Magnetic moments of VMn12Fe10B6 (F-43m)

The starting structure is that of WFe22B6 (F-43m), with the Fe on one of its sites replaced by Mn, and W replaced by V.

Method
VASP relaxed the atoms and the lattice in PBE, with PBE PAW potentials (B, V_pv, Mn_pv, Fe_pv), a 520 eV cutoff, Gaussian smearing of 0.1 eV and 5×5×5 k-points along the computed cell's own vectors. The spins are collinear and spin–orbit coupling is left out, so no moment has an orbital part. An atom's moment is the part within a sphere round it, so the atoms' moments needn't add up to the cell's. In a test, such moments on V to Ni lay typically 0.2 to 0.4 μB from measured ordered moments.

Computing times, on virtual CPUs of a shared Intel Xeon server
Method | k-points | Work | Runs | Total CPU time
PBE (VASP) | 5×5×5 | 1 cell of 29 atoms, relaxed | 3 | 2.5 h
A total includes any relaxation, mostly from another method's geometry, and further runs for band edges, spin states, other properties or references, whose cells and meshes can differ.

The PBE formation energy is against the pure elements, each relaxed by the same method, and has no fitted corrections. In a test on known compounds, such values lay typically 0.05 eV per atom from measured enthalpies, and over 0.18 in one case of ten. It doesn't show whether the crystal is stable against other compounds.

Results
Property | Method and value
Net spin moment of the 29-atom cell | PBE gives 23.51 μB
Formation energy | PBE gives −0.212 eV/atom
Volume | PBE gives 9.92 Å³ per atom

In PBE the state given has antiparallel spins that don't cancel, and no gap or one of under 0.1 eV. Its spins started with sizes of 2.5 μB on V, 4 μB on Mn and 3 μB on Fe. The crystal was relaxed from a start with parallel spins. No other order was tried, so the true one is left open. The relaxation kept the symmetry of the atoms and their starting spins. Any distortions of under 0.02 Å were then averaged out.

Structure
The crystal is cubic, F-43m (No. 216), with a = 10.479 Å. These and the sites are of the conventional cell, and the computed one has 29 atoms.

Element | Site | Position | Spin moment in PBE (μB)
B | 24f | 0, 0, 0.2754 | −0.09
V | 4d | 1/4, 1/4, 3/4 | −0.88
Mn | 48h | 0.0004, 0.1719, 0.8281 | 0.79
Fe | 4a | 0, 0, 0 | 2.24
Fe | 16e | 0.1207, 0.1207, 0.3793 | 1.50
Fe | 16e | 0.1183, 0.1183, 0.6183 | 1.34
Fe | 4c | 1/4, 1/4, 1/4 | 2.07